Crystal record: Hg3PO4Br (P213)

Hg3PO4Br was built from Hg3PO4Cl (P213) by replacing Cl by Br.

How was it computed?
Structure relaxed by PBEsol in the program VASP. Relaxed separately: the machine-learned potential SevenNet-0+D3(BJ).

Computing times, on virtual CPUs of a shared server
Method | k-points | One run
PBEsol (VASP) | 3×3×3 | 8.1 min on 2 CPUs
SevenNet-0+D3(BJ) | n/a | under 1 s on 1 CPU
One run is the wall time to compute the 36-atom cell from scratch, at fixed geometry with those k-points, plus any analysis of its bands, orbitals and charges, which differs between methods.

Spin-orbit coupling is left out of the properties listed below, though the crystal holds Hg. The formation energy's elemental references include the Br2 molecule and orthorhombic P. In PBEsol, the conduction edge lies off the points of symmetry and was only roughly located, which at times puts the electron mass 10% or more off. In PBEsol, the valence edge lies off the points of symmetry and was only roughly located, which at times puts the hole mass 10% or more off.

What does the calculation predict?
Band gap (eV): PBEsol gives 2.22
Formation energy (eV/atom): PBEsol gives −1.173, SevenNet-0+D3(BJ) gives −1.190
Volume per atom (Å³): PBEsol gives 16.49, SevenNet-0+D3(BJ) gives 16.89
Bulk modulus (GPa): SevenNet-0+D3(BJ) gives 36
Harmonic-mean electron mass (m_e): PBEsol gives 0.972
Harmonic-mean hole mass (m_e): PBEsol gives 2.75

In PBEsol the gap is indirect.

What is known of its stability?
At 0 K, SevenNet-0+D3(BJ) finds no imaginary vibration at the zone centre.

Where are the atoms?
data_Hg3PO4Br
_symmetry_space_group_name_H-M 'P213'
_symmetry_Int_Tables_number 198
_cell_length_a 8.404
_cell_length_b 8.404
_cell_length_c 8.404
_cell_angle_alpha 90
_cell_angle_beta 90
_cell_angle_gamma 90
loop_
_atom_site_label
_atom_site_fract_x
_atom_site_fract_y
_atom_site_fract_z
O1 0.0856 0.0975 0.8786
O2 0.125 0.375 0.625
P1 0.0196 0.4804 0.5196
Br1 0.2387 0.2387 0.2387
Hg1 0.0496 0.6069 0.1454

Hg has 1 Br at 2.84 and 2 O at 2.25 to 2.37 Å; P has 4 O at 1.53 to 1.58 Å.